Relaxed structures: ErPdAsP

The amount of Ge in ErPdAsP was varied, by putting it in place of one As atom in cells of 32 and 16 atoms. In each cell the atoms and the lattice relaxed.

ErPdAsP (P4/nmm), spin-polarized, relaxed in r2SCAN:
{"group": "P4/nmm", "origin": 2, "cell": {"a": 3.925, "c": 9.563}, "sites": [["As", "2a", 0.25, 0.75, 0], ["Er", "2c", 0.25, 0.25, 0.2367], ["P", "2c", 0.25, 0.25, 0.6574], ["Pd", "2b", 0.25, 0.75, 0.5]]}

ErPdAsP (P4/nmm), spin-polarized, relaxed in HISS (doubtful):
{"group": "P4/nmm", "origin": 2, "cell": {"a": 3.922, "c": 9.476}, "sites": [["As", "2a", 0.25, 0.75, 0], ["Er", "2c", 0.25, 0.25, 0.2374], ["P", "2c", 0.25, 0.25, 0.6556], ["Pd", "2b", 0.25, 0.75, 0.5]]}

ErPdAsP (P4/nmm), spin-polarized, relaxed in HSE06 (doubtful):
{"group": "P4/nmm", "origin": 2, "cell": {"a": 3.93, "c": 9.494}, "sites": [["As", "2a", 0.25, 0.75, 0], ["Er", "2c", 0.25, 0.25, 0.2373], ["P", "2c", 0.25, 0.25, 0.6568], ["Pd", "2b", 0.25, 0.75, 0.5]]}

Ge substituting for As in ErPdAsP (P4/nmm), 25% Ge, spin-polarized, relaxed in PBEsol:
{"group": "I-42m", "cell": {"a": 5.497, "c": 18.931}, "sites": [["As", "2b", 0, 0, 0.5], ["As", "4c", 0, 0.5, 0], ["Er", "8i", 0.2477, 0.2477, 0.3805], ["Ge", "2a", 0, 0, 0], ["P", "8i", 0.2468, 0.2468, 0.1698], ["Pd", "4d", 0, 0.5, 0.25], ["Pd", "4e", 0, 0, 0.2513]]}
